Relaxed structures: AgInS2

Films of AgInS2 with (110) faces were cut to different thicknesses. Each has the bulk's composition, and bare surfaces. The in-plane lattice was held at the bulk's, and all atoms relaxed.

AgInS2 (I-42d), relaxed in PBE (VASP):
{"group": "I-42d", "cell": {"a": 5.926, "c": 11.496}, "sites": [["Ag", "4a", 0, 0, 0], ["In", "4b", 0, 0, 0.5], ["S", "8d", 0.2407, 0.75, 0.625]]}

AgInS2 (I-42d), relaxed in LDA (SIESTA):
{"group": "I-42d", "cell": {"a": 5.76, "c": 11.33}, "sites": [["Ag", "4a", 0, 0, 0], ["In", "4b", 0, 0, 0.5], ["S", "8d", 0.2483, 0.75, 0.625]]}

The (110) surface of AgInS2 (I-42d), 4.2 Å film, relaxed in PBE (VASP):
8
Lattice="7.1131 -0.0029 0 -2.1738 6.7728 0 0 0 15.174" pbc="T T F"
S 0.979 4.294 6.081
S 5.862 0.939 6.685
In 1.663 6.386 7.109
Ag -0.947 3.615 7.401
Ag 2.609 3.613 7.773
In -1.894 6.388 8.065
S 2.306 0.941 8.489
S 4.536 4.292 9.093

The (110) surface of AgInS2 (I-42d), 4.2 Å film, relaxed in LDA (SIESTA):
8
Lattice="6.9782 -0.0498 0 -2.1773 6.6301 0 0 0 15.174" pbc="T T F"
S 0.891 4.188 6.103
S 5.795 0.933 6.658
In 1.623 6.236 7.145
Ag -0.996 3.474 7.416
Ag 2.493 3.449 7.758
In -1.866 6.261 8.029
S 2.306 0.958 8.516
S 4.38 4.163 9.071

The (110) surface of AgInS2 (I-42d), 6.3 Å film, relaxed in PBE (VASP):
12
Lattice="7.1131 -0.0029 0 -2.1738 6.7728 0 0 0 17.2714" pbc="T T F"
S 1.312 4.277 6.227
S 5.92 0.82 6.567
Ag -0.787 3.298 7.057
In 1.584 6.51 7.052
In 7.094 0.011 8.636
S 2.272 1.036 8.553
Ag 1.902 3.799 8.636
S 4.646 4.29 8.718
In -0.776 3.275 10.219
Ag 1.558 6.512 10.214
S 5.965 0.882 10.705
S 1.267 4.215 11.045

The (110) surface of AgInS2 (I-42d), 6.3 Å film, relaxed in LDA (SIESTA):
12
Lattice="6.9782 -0.0498 0 -2.1773 6.6301 0 0 0 17.2714" pbc="T T F"
S 1.259 4.151 6.266
S 5.846 0.782 6.575
In 1.518 6.369 7.094
Ag -0.795 3.234 7.155
In 6.961 -0.037 8.636
S 2.235 1.062 8.576
Ag 1.849 3.693 8.636
S 4.472 4.128 8.696
Ag 1.478 6.35 10.116
In -0.801 3.191 10.178
S 5.84 0.774 10.696
S 1.232 4.114 11.005

The (110) surface of AgInS2 (I-42d), 8.4 Å film, relaxed in PBE (VASP):
16
Lattice="7.1131 -0.0029 0 -2.1738 6.7728 0 0 0 19.3688" pbc="T T F"
S 1.246 4.319 6.11
S 5.902 0.807 6.584
Ag -0.755 3.265 7.046
In 1.586 6.46 7.11
Ag 2.246 3.571 8.289
In 7.089 0.032 8.631
S 2.325 0.94 8.699
S 4.762 4.297 8.711
S 5.849 0.911 10.658
In 6.002 3.418 10.738
S 1.238 4.327 10.67
Ag 3.332 0.185 11.08
In 2.673 3.073 12.259
Ag -1.842 6.652 12.323
S 4.815 4.193 12.785
S 2.333 0.933 13.259

The (110) surface of AgInS2 (I-42d), 8.4 Å film, relaxed in LDA (SIESTA):
16
Lattice="6.9782 -0.0498 0 -2.1773 6.6301 0 0 0 19.3688" pbc="T T F"
S 1.204 4.178 6.182
S 5.82 0.765 6.616
Ag -0.734 3.188 7.21
In 1.527 6.297 7.199
Ag 2.133 3.488 8.366
In 6.948 -0.018 8.654
S 4.599 4.134 8.723
S 2.283 0.95 8.752
S 5.688 0.818 10.646
S 1.194 4.265 10.617
In 5.86 3.297 10.715
Ag 3.221 0.173 11.003
In 2.616 2.982 12.169
Ag -1.823 6.503 12.158
S 4.732 4.08 12.753
S 2.293 0.863 13.187
